Crystal record: Fe2Au6Li (C2/m)

This crystal was modelled from Fe2Pt6Cu (C2/m) by replacing Pt by Au, then replacing Cu by Li.

The geometry is from PBEsol (VASP, 520 eV cutoff) under symmetry constraints. Single-point runs followed with r2SCAN+SOC (VASP) and r2SCAN (Quantum ESPRESSO). Values from the machine-learned potential MACE-MPA-0 follow a separate relaxation.

Computing times, on virtual CPUs of a shared Intel Xeon server
Method | k-points | One run
PBEsol (VASP) | 8×8×4 | not given
r2SCAN (Quantum ESPRESSO) | 8×8×4 | 24 min on 16 CPUs
r2SCAN+SOC (VASP) | 8×8×4 | not given
mBEEF (VASP) | 8×8×4 | not given
MACE-MPA-0 | n/a | under 1 s on 1 CPU
PBEsol+DMFT (w2dynamics) | 10×10×4 | not given
One run is the wall time to compute the 9-atom cell from scratch, at fixed geometry with those k-points, plus any analysis of its bands, orbitals and charges, which differs between methods. DMFT's k-points and times are for primitive cells, which can have fewer atoms, and one run covers its bands and all the iterations of its loop.

The density of states is a broadened average over interpolated bands, and can be 20% or more from the value at the Fermi level itself. The spins were started parallel, and another order may lie lower.

The crystal is monoclinic (C2/m). Its primitive cell in POSCAR format:
Fe2Au6Li
1.0
4.1934 -2.0476 0.1547
4.1934 2.0476 0.1547
-2.0176 0 8.0056
Fe Li Au
2 1 6
Direct
0.3219 0.3219 0.7716
0.6781 0.6781 0.2284
0 0 0
0.0029 0.0029 0.3122
0.9971 0.9971 0.6878
0.3329 0.3329 0.4399
0.6671 0.6671 0.5601
0.3415 0.3415 0.0962
0.6585 0.6585 0.9038

At 0 K, MACE-MPA-0 finds no imaginary vibration in a supercell of 72 atoms.

Property | Method and value
Formation energy (eV/atom) | PBEsol gives −0.003, MACE-MPA-0 gives −0.008
Spin moment per atom (μB) | PBEsol gives 0.71, r2SCAN+SOC gives 0.74, r2SCAN gives 0.78
Volume per atom (Å³) | PBEsol gives 15.42, MACE-MPA-0 gives 16.34
Bulk modulus (GPa) | MACE-MPA-0 gives 119
Density of states at E_F (states/eV per atom) | PBEsol gives 0.74, r2SCAN+SOC gives 0.53, r2SCAN gives 0.53

It has no band gap in PBEsol, and the states at the Fermi level are mainly Fe d. Local-orbital PBEsol in the program SIESTA has no result, as it relaxes the parent to another structure. Dynamical mean-field theory (PBEsol+DMFT in w2dynamics; U = 6.6 eV and J = 0.82 eV on Fe d) describes the paramagnet at 600 K. Such results depend on U and J. The paramagnet is a metal whose carriers scatter strongly off the large moments of Fe, so no mass enhancement is given. It has unscreened d moments of up to 2.7 μB.